Relaxed structures: AsCl2Br

In AsCl2Br, every As atom was replaced by P or Sb. Each began in the structure of AsCl2Br, and the atoms and the lattice relaxed within its symmetry.

AsCl2Br (P1), relaxed in rVV10 (Quantum ESPRESSO):
4
Lattice="4.0987 -0.1328 0.146 0.732 5.4679 0.1577 2.0965 2.4792 5.4973" pbc="T T T"
Cl 3.475 5.544 2.004
Cl 4.971 2.649 3.842
As 2.232 2.524 5.495
Br 3.238 5.583 5.598

PCl2Br (P1), relaxed in r2SCAN+D3(BJ) (VASP):
4
Lattice="4.3984 -0.1285 0.144 0.7923 5.3764 0.1237 2.2496 2.4085 5.3664" pbc="T T T"
Cl 3.893 5.44 1.822
Cl 5.463 2.552 3.868
Br 3.321 5.549 5.438
P 3.06 7.778 5.484

PCl2Br (P1), relaxed in HSE06+D3(BJ) (our DFT code):
4
Lattice="4.4234 -0.1005 0.1168 0.8313 5.3806 0.1064 2.2455 2.4105 5.3403" pbc="T T T"
Cl 3.95 5.454 1.777
Cl 5.462 2.565 3.83
Br 3.365 5.576 5.395
P 3.09 7.785 5.443

PCl2Br (P1), relaxed in LDA (CP2K):
4
Lattice="4.0667 -0.1671 0.1649 0.6794 5.2072 0.1612 2.0898 2.3512 5.2175" pbc="T T T"
Cl 3.482 5.242 1.89
Cl 5.028 2.477 3.714
P 2.15 2.381 5.212
Br 3.098 5.329 5.321

SbCl2Br (P1), relaxed in rVV10 (Quantum ESPRESSO):
4
Lattice="4.1409 -0.1477 0.1251 0.7269 5.7014 0.1435 2.0818 2.5679 5.5981" pbc="T T T"
Cl 3.413 5.739 2.075
Cl 4.888 2.693 3.816
Sb 2.341 2.696 5.599
Br 3.288 5.801 5.694

SbCl2Br (P1), relaxed in LDA (our DFT code):
4
Lattice="3.9305 -0.2533 0.1588 0.5404 5.5438 0.1575 1.9551 2.4606 5.5047" pbc="T T T"
Cl 3.065 5.487 2.066
Cl 4.631 2.493 3.792
Sb 2.3 2.607 5.512
Br 2.916 5.594 5.611

PCl2Br (P1), held on the lattice of AsCl2Br, relaxed in rVV10 (Quantum ESPRESSO):
4
Lattice="4.0994 -0.1324 0.1436 0.7326 5.4676 0.1557 2.0939 2.4777 5.495" pbc="T T T"
Cl 3.571 5.533 1.917
Cl 5.055 2.637 3.93
Br 3.127 5.654 5.589
P 2.891 7.938 5.645

PCl2Br (P1), held on the lattice of AsCl2Br, relaxed in r2SCAN+D3(BJ) (VASP):
4
Lattice="4.2782 -0.1085 0.125 0.7977 5.4895 0.1203 2.1748 2.4665 5.4841" pbc="T T T"
Cl 3.807 5.568 1.816
Cl 5.284 2.623 3.96
Br 3.245 5.701 5.551
P 3.003 7.933 5.598

PCl2Br (P1), held on the lattice of AsCl2Br, relaxed in HSE06+D3(BJ) (our DFT code):
4
Lattice="4.2915 -0.0879 0.1058 0.8269 5.4812 0.1103 2.1697 2.4656 5.444" pbc="T T T"
Cl 3.846 5.565 1.784
Cl 5.274 2.628 3.915
Br 3.278 5.714 5.501
P 3.024 7.926 5.548
